Pd3IrTe6 (Cm)

Pd3IrTe6 was built from Pt2Te3 (R-3m) by replacing 75% of the Pt by Pd in an ordered pattern, then replacing Pt by Ir.

We optimised the atoms and lattice with plane-wave PBEsol in VASP, keeping the symmetry. We then ran the hybrid HSE06 (VASP) on the result. For comparison we relaxed it with the machine-learned potential MACE-MPA-0.

Computing times, on virtual CPUs of a shared Intel Xeon server
Method | k-points | One run
PBEsol (VASP) | 9×9×2 | 3.6 min on 2 CPUs
r2SCAN (VASP) | 9×9×2 | 8.7 min on 2 CPUs
MS-PBEl (VASP) | 9×9×2 | 5.5 min on 2 CPUs
HSE06 (VASP) | 8×8×2 | 19 min on 16 CPUs
MACE-MPA-0 | n/a | under 1 s on 1 CPU
One run is the wall time to compute the 10-atom cell from scratch, at fixed geometry with those k-points, plus any analysis of its bands, orbitals and charges, which differs between methods. HSE06 (VASP) takes its exact exchange from every second k-point along each axis.

The relaxed crystal lies within 0.1 Å of the higher symmetry R3m. In a test of crystals so near a higher symmetry, about one in twenty had stopped over 1 meV per atom short of its minimum. HSE06 tends to make a metal's bands too wide and its moments too large, so a GGA is often nearer to measurement. The density of states is a broadened average over interpolated bands, and can be 20% or more from the value at the Fermi level itself.

The crystal is monoclinic (Cm). Its primitive cell in extended XYZ format, in Å:
10
Lattice="-4.0056 0 0.0074 -2.0028 3.4689 0.0074 2.0339 -1.1743 -16.6074" pbc="T T T"
Te -4.01 2.315 -3.884
Te 0.03 -0.018 -12.638
Te -1.978 1.142 -15.364
Te -2 1.155 -1.173
Te -1.988 1.148 -10.198
Te -1.978 1.142 -6.494
Pd -3.978 2.297 -14.013
Pd -0.001 0 -2.527
Pd -3.99 2.303 -9.013
Ir 0.02 -0.012 -7.658

Property | PBEsol | HSE06 | MACE-MPA-0
Formation energy (eV/atom) | −0.258 | n/a | −0.270
Volume per atom (Å³) | 23.07 | n/a | 24.85
Bulk modulus (GPa) | n/a | n/a | 42
Density of states at E_F (states/eV per atom) | 0.43 | 0.27 | n/a

It has no band gap in PBEsol. It has none in HSE06 either. In Quantum ESPRESSO, PBEsol gives a formation energy of −0.206 eV/atom.

At 0 K, MACE-MPA-0 finds no imaginary vibration in a supercell of 40 atoms.